Relaxed structures: SrHfO3

In SrHfO3, one Sr atom in 8 (8-fold site) was replaced by Cd, Er or Re. All runs used one cell of 40 atoms, in which the atoms and the lattice relaxed.

Cd substituting for Sr (8-fold site) in SrHfO3 (Cmcm), 1 in 8, relaxed in PBEsol (doubtful: the cell's symmetry or starting geometry may have kept it from a lower structure):
{"group": "Imm2", "cell": {"a": 8.044, "b": 16.331, "c": 8.159}, "sites": [["Cd", "2a", 0, 0, 0.0407], ["Hf", "8e", 0.2481, 0.123, 0.7507], ["Hf", "8e", 0.2493, 0.3749, 0.7518], ["O", "4c", 0.2023, 0.5, 0.2337], ["O", "4c", 0.2078, 0, 0.2686], ["O", "4d", 0, 0.1117, 0.6928], ["O", "4d", 0, 0.1461, 0.2892], ["O", "4d", 0, 0.3559, 0.2984], ["O", "4d", 0, 0.3942, 0.7014], ["O", "8e", 0.1961, 0.1137, 0.9989], ["O", "8e", 0.2019, 0.3718, 0.9985], ["O", "8e", 0.2142, 0.2498, 0.7415], ["Sr", "2a", 0, 0, 0.4939], ["Sr", "2b", 0, 0.5, 0.4815], ["Sr", "2b", 0, 0.5, 0.9901], ["Sr", "4d", 0, 0.2468, 0.514], ["Sr", "4d", 0, 0.2495, 0.0159]]}

Cd substituting for Sr (8-fold site) in SrHfO3 (Cmcm), 1 in 8, relaxed in r2SCAN (doubtful: the cell's symmetry or starting geometry may have kept it from a lower structure):
{"group": "Imm2", "cell": {"a": 8.081, "b": 16.391, "c": 8.193}, "sites": [["Cd", "2a", 0, 0, 0.9601], ["Hf", "8e", 0.248, 0.123, 0.2493], ["Hf", "8e", 0.2496, 0.375, 0.2484], ["O", "4c", 0.2052, 0.5, 0.7651], ["O", "4c", 0.2078, 0, 0.7344], ["O", "4d", 0, 0.1121, 0.3045], ["O", "4d", 0, 0.1451, 0.7116], ["O", "4d", 0, 0.357, 0.7035], ["O", "4d", 0, 0.3937, 0.2961], ["O", "8e", 0.1978, 0.1145, 0.001], ["O", "8e", 0.2045, 0.3723, 0.0015], ["O", "8e", 0.2157, 0.2499, 0.2578], ["Sr", "2a", 0, 0, 0.5056], ["Sr", "2b", 0, 0.5, 0.0092], ["Sr", "2b", 0, 0.5, 0.5174], ["Sr", "4d", 0, 0.247, 0.4871], ["Sr", "4d", 0, 0.2494, 0.9855]]}

Cd substituting for Sr (8-fold site) in SrHfO3 (Cmcm), 1 in 8, relaxed in HSE06 (doubtful: the cell's symmetry or starting geometry may have kept it from a lower structure):
{"group": "Imm2", "cell": {"a": 8.085, "b": 16.386, "c": 8.194}, "sites": [["Cd", "2a", 0, 0, 0.9571], ["Hf", "8e", 0.2478, 0.1231, 0.2493], ["Hf", "8e", 0.2495, 0.3749, 0.2486], ["O", "4c", 0.2049, 0.5, 0.7641], ["O", "4c", 0.2057, 0, 0.7355], ["O", "4d", 0, 0.1118, 0.305], ["O", "4d", 0, 0.1455, 0.7117], ["O", "4d", 0, 0.3568, 0.7039], ["O", "4d", 0, 0.3943, 0.2957], ["O", "8e", 0.1981, 0.1152, 0.001], ["O", "8e", 0.2045, 0.3724, 0.0016], ["O", "8e", 0.2149, 0.25, 0.2584], ["Sr", "2a", 0, 0, 0.5057], ["Sr", "2b", 0, 0.5, 0.0073], ["Sr", "2b", 0, 0.5, 0.5176], ["Sr", "4d", 0, 0.2469, 0.4872], ["Sr", "4d", 0, 0.2496, 0.9852]]}

Er substituting for Sr (8-fold site) in SrHfO3 (Cmcm), 1 in 8, spin-polarized, relaxed in PBEsol (doubtful: the cell's symmetry or starting geometry may have kept it from a lower structure):
{"group": "Imm2", "cell": {"a": 8.065, "b": 16.334, "c": 8.16}, "sites": [["Er", "2a", 0, 0, 0.9757], ["Hf", "8e", 0.2488, 0.124, 0.249], ["Hf", "8e", 0.2494, 0.375, 0.2495], ["O", "4c", 0.1977, 0, 0.7474], ["O", "4c", 0.2039, 0.5, 0.7534], ["O", "4d", 0, 0.1074, 0.2983], ["O", "4d", 0, 0.1461, 0.7108], ["O", "4d", 0, 0.355, 0.7046], ["O", "4d", 0, 0.3963, 0.2943], ["O", "8e", 0.1975, 0.1191, 0.0005], ["O", "8e", 0.2055, 0.3748, 0.0009], ["O", "8e", 0.2099, 0.2501, 0.2568], ["Sr", "2a", 0, 0, 0.509], ["Sr", "2b", 0, 0.5, 0.0031], ["Sr", "2b", 0, 0.5, 0.5163], ["Sr", "4d", 0, 0.2474, 0.4872], ["Sr", "4d", 0, 0.2496, 0.9888]]}

Er substituting for Sr (8-fold site) in SrHfO3 (Cmcm), 1 in 8, spin-polarized, relaxed in r2SCAN (doubtful: the cell's symmetry or starting geometry may have kept it from a lower structure):
{"group": "Imm2", "cell": {"a": 8.094, "b": 16.4, "c": 8.193}, "sites": [["Er", "2a", 0, 0, 0.0209], ["Hf", "8e", 0.249, 0.124, 0.7507], ["Hf", "8e", 0.2497, 0.375, 0.7504], ["O", "4c", 0.1981, 0, 0.2504], ["O", "4c", 0.2066, 0.5, 0.2477], ["O", "4d", 0, 0.1073, 0.705], ["O", "4d", 0, 0.1453, 0.2887], ["O", "4d", 0, 0.3562, 0.295], ["O", "4d", 0, 0.3955, 0.7074], ["O", "8e", 0.198, 0.1188, 0.9996], ["O", "8e", 0.2077, 0.3752, 0.9991], ["O", "8e", 0.2116, 0.2501, 0.7437], ["Sr", "2a", 0, 0, 0.4915], ["Sr", "2b", 0, 0.5, 0.4847], ["Sr", "2b", 0, 0.5, 0.9969], ["Sr", "4d", 0, 0.2475, 0.512], ["Sr", "4d", 0, 0.2495, 0.0097]]}

Re substituting for Sr (8-fold site) in SrHfO3 (Cmcm), 1 in 8, spin-polarized, relaxed in PBEsol (doubtful: the cell's symmetry or starting geometry may have kept it from a lower structure):
{"group": "Imm2", "cell": {"a": 7.984, "b": 16.33, "c": 8.141}, "sites": [["Hf", "8e", 0.2468, 0.1215, 0.748], ["Hf", "8e", 0.2492, 0.3779, 0.7535], ["O", "4c", 0.2028, 0.5, 0.2208], ["O", "4c", 0.2457, 0.5, 0.8033], ["O", "4d", 0, 0.1191, 0.68], ["O", "4d", 0, 0.1403, 0.2962], ["O", "4d", 0, 0.3613, 0.3085], ["O", "4d", 0, 0.3827, 0.6819], ["O", "8e", 0.1788, 0.0957, 0.9995], ["O", "8e", 0.1968, 0.3667, 0.0004], ["O", "8e", 0.2263, 0.2499, 0.7464], ["Re", "2a", 0, 0, 0.0006], ["Sr", "2a", 0, 0, 0.4894], ["Sr", "2b", 0, 0.5, 0.4806], ["Sr", "2b", 0, 0.5, 0.9928], ["Sr", "4d", 0, 0.2463, 0.5134], ["Sr", "4d", 0, 0.2504, 0.0185]]}

Re substituting for Sr (8-fold site) in SrHfO3 (Cmcm), 1 in 8, spin-polarized, relaxed in r2SCAN (doubtful: the cell's symmetry or starting geometry may have kept it from a lower structure):
{"group": "Imm2", "cell": {"a": 8.024, "b": 16.397, "c": 8.175}, "sites": [["Hf", "8e", 0.2477, 0.1218, 0.7473], ["Hf", "8e", 0.2495, 0.3779, 0.7536], ["O", "4c", 0.2073, 0.5, 0.2198], ["O", "4c", 0.245, 0.5, 0.8004], ["O", "4d", 0, 0.1202, 0.6844], ["O", "4d", 0, 0.1381, 0.2974], ["O", "4d", 0, 0.3629, 0.3083], ["O", "4d", 0, 0.3818, 0.6853], ["O", "8e", 0.1806, 0.0969, 0.9995], ["O", "8e", 0.1981, 0.3668, 0.0003], ["O", "8e", 0.2295, 0.25, 0.7468], ["Re", "2a", 0, 0, 0.0004], ["Sr", "2a", 0, 0, 0.4916], ["Sr", "2b", 0, 0.5, 0.483], ["Sr", "2b", 0, 0.5, 0.9928], ["Sr", "4d", 0, 0.2463, 0.5114], ["Sr", "4d", 0, 0.2492, 0.0142]]}

Re substituting for Sr (8-fold site) in SrHfO3 (Cmcm), 1 in 8, spin-polarized, relaxed in HSE06 (doubtful: the cell's symmetry or starting geometry may have kept it from a lower structure):
{"group": "Imm2", "cell": {"a": 8.027, "b": 16.38, "c": 8.18}, "sites": [["Hf", "8e", 0.2477, 0.1218, 0.2528], ["Hf", "8e", 0.2497, 0.378, 0.2464], ["O", "4c", 0.2068, 0.5, 0.7802], ["O", "4c", 0.246, 0.5, 0.1984], ["O", "4d", 0, 0.1199, 0.3159], ["O", "4d", 0, 0.1383, 0.7024], ["O", "4d", 0, 0.3626, 0.6918], ["O", "4d", 0, 0.3824, 0.3143], ["O", "8e", 0.1804, 0.0967, 0.0006], ["O", "8e", 0.198, 0.3665, 0.9997], ["O", "8e", 0.229, 0.2501, 0.254], ["Re", "2a", 0, 0, 0], ["Sr", "2a", 0, 0, 0.5086], ["Sr", "2b", 0, 0.5, 0.0072], ["Sr", "2b", 0, 0.5, 0.5176], ["Sr", "4d", 0, 0.2461, 0.4879], ["Sr", "4d", 0, 0.2499, 0.9853]]}
